Computed properties of ZnMn4Se2Te3 (I-4m2)

This crystal was modelled from PbCd4Se2Te3 (I-4m2; itself made from CdTe by substitution) by replacing Cd by Mn, then replacing Pb by Zn.

Method
Structure relaxed by r2SCAN in the program VASP. Also run on that structure: the hybrid HSE06 (VASP). Relaxed separately: PBEsol (VASP) and the machine-learned potential MACE-MPA-0.

Computing times, on virtual CPUs of a shared Intel Xeon server
Method | k-points | One run
r2SCAN (VASP) | 8×8×8 | not given
PBEsol (VASP) | 8×8×8 | not given
HSE06 (VASP) | 4×4×4 | not given
MACE-MPA-0 | n/a | under 1 s on 1 CPU
PBEsol+DMFT (w2dynamics) | 8×8×8 | 14 min on 16 CPUs
One run is the wall time to compute the 10-atom cell from scratch, at fixed geometry with those k-points, plus any analysis of its bands, orbitals and charges, which differs between methods. DMFT's k-points and times are for primitive cells, which can have fewer atoms, and one run covers its bands and all the iterations of its loop.

Spin-orbit coupling is left out of the properties listed below, though the crystal holds Te. The formation energy's elemental references include antiferromagnetic fcc Mn. The density of states is a broadened average over interpolated bands, and can be 20% or more from the value at the Fermi level itself. The spins were started parallel, and another order may lie lower.

Structure
Tetragonal, I-4m2 (No. 119), with a = 4.345 Å, c = 30.617 Å
Se 4f (1/2, 0, 0.1496)
Mn 4e (0, 0, 0.3046), 4e (0, 0, 0.1041)
Te 4f (0, 1/2, 0.0498), 2c (0, 1/2, 1/4)
Zn 2b (0, 0, 1/2)

Properties
Property | Method and value
Band gap (eV) | r2SCAN gives 0.69, HSE06 gives 1.57, PBEsol gives 0.00
Formation energy (eV/atom) | r2SCAN gives −0.682, PBEsol gives −0.089, MACE-MPA-0 gives −0.327
Spin moment per atom (μB) | r2SCAN gives 2.00, HSE06 gives 2.00, PBEsol gives 1.94
Volume per atom (Å³) | r2SCAN gives 28.90, PBEsol gives 27.32, MACE-MPA-0 gives 29.49
Bulk modulus (GPa) | MACE-MPA-0 gives 42
Density of states at E_F (states/eV per atom) | PBEsol gives 0.39

In r2SCAN the valence edge is mainly Te p, Mn d and Se p; the conduction edge is mainly Mn d. Dynamical mean-field theory (PBEsol+DMFT in w2dynamics; U = 6 eV and J = 0.76 eV on Mn d; a static U of 3 eV on Se p and 2 eV on Te p) describes the paramagnet at 600 K. Such results depend on U and J, and a gap is typically 0.6 eV off. The paramagnet is an insulator, whose gap is set by a wide band with few states. It has a gap of about 1.8 eV and unscreened d moments of up to 4.8 μB.

Stability
At 0 K, MACE-MPA-0 finds no imaginary vibration in a supercell of 40 atoms.